Relaxed structures: In3GaAl2N6

A uniaxial stress strained In3GaAl2N6 along [100]. Positive strain is tensile. Indices refer to the conventional cell of the ordered crystal (Cm). On the hexagonal axes of the simpler crystal in which Al and Ga aren't told apart, [100] is of the type <10-10>. The atoms and the rest of the lattice relaxed, so that the only stress is the imposed one.

In3GaAl2N6 (Cm), -1% uniaxial strain along [100], relaxed in PBEsol (Quantum ESPRESSO):
{"group": "Cm", "cell": {"a": 17.077, "b": 3.332, "c": 5.468, "beta": 90.04}, "sites": [["Al", "2a", 0.112, 0, 0.0045], ["Al", "2a", 0.2766, 0.5, 0.0044], ["Ga", "2a", 0.4445, 0, 0.0045], ["In", "2a", 0.0568, 0.5, 0.505], ["In", "2a", 0.2225, 0, 0.5049], ["In", "2a", 0.3883, 0.5, 0.5046], ["N", "2a", 0.0589, 0.5, 0.9017], ["N", "2a", 0.1107, 0, 0.3461], ["N", "2a", 0.2225, 0, 0.9028], ["N", "2a", 0.2766, 0.5, 0.3461], ["N", "2a", 0.3863, 0.5, 0.8997], ["N", "2a", 0.4443, 0, 0.3557]]}

In3GaAl2N6 (Cm), -2% uniaxial strain along [100], relaxed in PBEsol (Quantum ESPRESSO):
{"group": "Cm", "cell": {"a": 16.904, "b": 3.345, "c": 5.478, "beta": 90.06}, "sites": [["Al", "2a", 0.2235, 0, 0.9955], ["Al", "2a", 0.3881, 0.5, 0.9952], ["Ga", "2a", 0.0556, 0.5, 0.9951], ["In", "2a", 0.1114, 0, 0.4947], ["In", "2a", 0.2772, 0.5, 0.4946], ["In", "2a", 0.4429, 0, 0.4943], ["N", "2a", 0.0563, 0.5, 0.6447], ["N", "2a", 0.1133, 0, 0.1007], ["N", "2a", 0.2239, 0, 0.6545], ["N", "2a", 0.2771, 0.5, 0.0976], ["N", "2a", 0.3899, 0.5, 0.6544], ["N", "2a", 0.4408, 0, 0.0985]]}

In3GaAl2N6 (Cm), -3% uniaxial strain along [100], relaxed in PBEsol (Quantum ESPRESSO):
{"group": "Cm", "cell": {"a": 16.732, "b": 3.359, "c": 5.486, "beta": 90.09}, "sites": [["Al", "2a", 0.1119, 0, 0.005], ["Al", "2a", 0.2764, 0.5, 0.0046], ["Ga", "2a", 0.4443, 0, 0.0052], ["In", "2a", 0.0574, 0.5, 0.5063], ["In", "2a", 0.2231, 0, 0.5059], ["In", "2a", 0.3889, 0.5, 0.5059], ["N", "2a", 0.0596, 0.5, 0.9013], ["N", "2a", 0.1094, 0, 0.3451], ["N", "2a", 0.2233, 0, 0.902], ["N", "2a", 0.2754, 0.5, 0.3449], ["N", "2a", 0.3871, 0.5, 0.899], ["N", "2a", 0.443, 0, 0.3549]]}

In3GaAl2N6 (Cm), -3% uniaxial strain along [100], other dimensions held, relaxed in PBEsol (Quantum ESPRESSO):
{"group": "Cm", "cell": {"a": 16.732, "b": 3.32, "c": 5.458, "beta": 90.02}, "sites": [["Al", "2a", 0.1119, 0, 0.0047], ["Al", "2a", 0.2765, 0.5, 0.0043], ["Ga", "2a", 0.4444, 0, 0.0049], ["In", "2a", 0.0572, 0.5, 0.5069], ["In", "2a", 0.2228, 0, 0.5066], ["In", "2a", 0.3886, 0.5, 0.5065], ["N", "2a", 0.0594, 0.5, 0.9013], ["N", "2a", 0.1099, 0, 0.3447], ["N", "2a", 0.2231, 0, 0.902], ["N", "2a", 0.2759, 0.5, 0.3445], ["N", "2a", 0.3868, 0.5, 0.8991], ["N", "2a", 0.4435, 0, 0.3544]]}
